Relaxed structures: CaIr2Zn4

One point defect at a time was put into CaIr2Zn4: Ca vacancy; Ir vacancy. The perfect cell has 28 atoms. Its lattice was held, and the atoms relaxed.

CaIr2Zn4 (I4/mmm), relaxed in PBEsol:
{"group": "I4/mmm", "cell": {"a": 6.32, "c": 5.394}, "sites": [["Ca", "2a", 0, 0, 0], ["Ir", "4d", 0, 0.5, 0.25], ["Zn", "8h", 0.195, 0.195, 0.5]]}

A neutral Ca vacancy in CaIr2Zn4 (I4/mmm), 28-atom cell, relaxed in r2SCAN:
{"group": "I4/mmm", "cell": {"a": 8.965, "c": 10.878}, "sites": [["Ca", "2b", 0, 0, 0.5], ["Ca", "4d", 0, 0.5, 0.25], ["Ir", "16m", 0.2474, 0.2474, 0.3751], ["Zn", "8i", 0, 0.2515, 0], ["Zn", "8j", 0, 0.3134, 0.5], ["Zn", "16n", 0, 0.1949, 0.2481]]}

A neutral Ca vacancy in CaIr2Zn4 (I4/mmm), 28-atom cell, relaxed in PBEsol:
{"group": "I4/mmm", "cell": {"a": 8.937, "c": 10.788}, "sites": [["Ca", "2b", 0, 0, 0.5], ["Ca", "4d", 0, 0.5, 0.25], ["Ir", "16m", 0.2473, 0.2473, 0.3752], ["Zn", "8i", 0, 0.251, 0], ["Zn", "8j", 0, 0.3147, 0.5], ["Zn", "16n", 0, 0.195, 0.2482]]}

A neutral Ir vacancy in CaIr2Zn4 (I4/mmm), 28-atom cell, relaxed in r2SCAN:
{"group": "I-42m", "cell": {"a": 8.965, "c": 10.878}, "sites": [["Ca", "8i", 0.2492, 0.2492, 0.1258], ["Ir", "2a", 0, 0, 0], ["Ir", "4c", 0, 0.5, 0], ["Ir", "4d", 0, 0.5, 0.25], ["Ir", "4e", 0, 0, 0.2547], ["Zn", "16j", 0.0549, 0.2484, 0.3736], ["Zn", "16j", 0.0561, 0.2508, 0.8757]]}

A neutral Ir vacancy in CaIr2Zn4 (I4/mmm), 28-atom cell, relaxed in PBEsol:
{"group": "I-42m", "cell": {"a": 8.937, "c": 10.788}, "sites": [["Ca", "8i", 0.2475, 0.2475, 0.1279], ["Ir", "2a", 0, 0, 0], ["Ir", "4c", 0, 0.5, 0], ["Ir", "4d", 0, 0.5, 0.25], ["Ir", "4e", 0, 0, 0.2542], ["Zn", "16j", 0.0533, 0.2471, 0.3758], ["Zn", "16j", 0.0569, 0.2513, 0.8757]]}
